ZnNi2O4 (I41/a)

The starting structure is Materials Project mp-1047462.

VASP relaxed the atoms and the lattice in PBE+U, with PBE PAW potentials (O, Ni_pv, Zn), a 520 eV cutoff, Gaussian smearing of 0.05 eV, U = 6.2 eV on Ni d and 5×5×5 k-points along the computed cell's own vectors. r2SCAN was run once at that geometry, with no U, from the same starting spins. The spins are collinear and spin–orbit coupling is left out, so no moment has an orbital part. An atom's moment is the part within a sphere round it, so the atoms' moments needn't add up to the cell's. In a test, such moments on V to Ni lay typically 0.2 to 0.4 μB from measured ordered moments. In a test, a search of spin orders like the one below ended with antiparallel spins for three in four known antiferromagnets, and with parallel ones for seven in eight ferromagnets.

Computing times, on virtual CPUs of a shared server
Method | k-points | Work | Runs | Total CPU time
PBE+U (VASP) | 5×5×5 | 1 cell of 14 atoms, relaxed | 14 | 13 h
r2SCAN (VASP) | 5×5×5 | 1 cell of 14 atoms, fixed geometry | 1 | 27 min
A total includes any relaxation, mostly from another method's geometry, and further runs for band edges, spin states, other properties or references, whose cells and meshes can differ.

In a metal, r2SCAN tends to overstate moments. The PBE+U formation energy is against the pure elements, each relaxed by the same method but with no U on Ni. It includes the fitted corrections of Wang et al. (2021) that the Materials Project uses: −0.687 eV for each O and −2.541 eV for each Ni. In a test on known compounds, such values lay typically 0.05 eV per atom from measured enthalpies, and over 0.18 in one case of ten. It doesn't show whether the crystal is stable against other compounds.

The crystal is tetragonal (I41/a). Its 14-atom cell in fractional coordinates:
a, b, c = 5.842, 5.842, 5.842 Å; α, β, γ = 118.91°, 118.91°, 91.91°
O 0.1195 0.8653 0.7079
O 0.5884 0.8805 0.7457
O 0.1347 0.8426 0.2543
O 0.5926 0.8384 0.2079
O 0.6153 0.4074 0.2457
O 0.1616 0.3695 0.7543
O 0.1574 0.4116 0.2921
O 0.6305 0.3847 0.7921
Ni 0.375 0.125 0.75
Ni 0.375 0.625 0.25
Ni 0.875 0.625 0.25
Ni 0.375 0.625 0.75
Zn 0.75 0.25 0.5
Zn 0 0 0

Spin moments in μB, in the same order of atoms:
PBE+U: −0.11 −0.11 −0.11 −0.11 −0.11 −0.11 −0.11 −0.11 1.27 1.27 1.27 1.27 −0.01 −0.01
r2SCAN: 0.03 0.03 0.03 0.03 0.03 0.03 0.03 0.03 0.93 0.93 0.93 0.93 0.01 0.01

Net spin moment of the 14-atom cell: PBE+U gives 4.00 μB, r2SCAN gives 4.00 μB
Formation energy: PBE+U gives −1.244 eV/atom
Volume: PBE+U gives 10.23 Å³ per atom

In PBE+U the state given has parallel spins, and no gap or one of under 0.1 eV. Its spins started with sizes of 3 μB on Ni. The crystal was first relaxed from a start with parallel spins, and two other patterns of signs were then tried at that geometry. The first state is the one given. The nearest other had antiparallel spins that cancel, and lay 22 meV per atom of Ni above it. An order that wasn't tried may lie lower. The relaxation kept the symmetry of the atoms and their starting spins. Any distortions of under 0.02 Å were then averaged out.